Relaxed structures: NbN

Films of NbN with (11-20) faces were cut to different thicknesses. Each has the bulk's composition, and bare surfaces. The in-plane lattice was held at the bulk's, and all atoms relaxed.

The (11-20) surface of NbN (P-6m2), 11.8 Å film, relaxed in PBE (VASP):
16
Lattice="5.1262 0 0 0 2.881 0 0 0 23.3589" pbc="T T F"
Nb 2.669 1.441 6.597
N 4.135 0 6.665
N 1.697 0 7.968
Nb 5.123 1.441 7.958
N 4.29 0 9.465
Nb 2.57 1.441 9.464
N 1.716 0 10.944
Nb 0.014 1.441 10.935
N 4.279 0 12.415
Nb 2.577 1.441 12.424
N 1.727 0 13.893
Nb 0.007 1.441 13.895
N 4.26 0 15.391
Nb 2.56 1.441 15.401
N 1.572 0 16.694
Nb 0.106 1.441 16.762

The (11-20) surface of NbN (P-6m2), 14.8 Å film, relaxed in PBE (VASP):
20
Lattice="5.1262 0 0 0 2.881 0 0 0 26.3186" pbc="T T F"
Nb 2.666 1.441 6.595
N 4.133 0 6.662
N 1.694 0 7.967
Nb 5.121 1.441 7.955
N 4.288 0 9.465
Nb 2.568 1.441 9.462
N 1.717 0 10.94
Nb 0.011 1.441 10.936
N 4.279 0 12.416
Nb 2.572 1.441 12.422
N 1.716 0 13.902
Nb 0.009 1.441 13.897
N 4.28 0 15.378
Nb 2.574 1.441 15.382
N 1.724 0 16.853
Nb 0.005 1.441 16.856
N 4.258 0 18.352
Nb 2.557 1.441 18.363
N 1.57 0 19.657
Nb 0.103 1.441 19.724
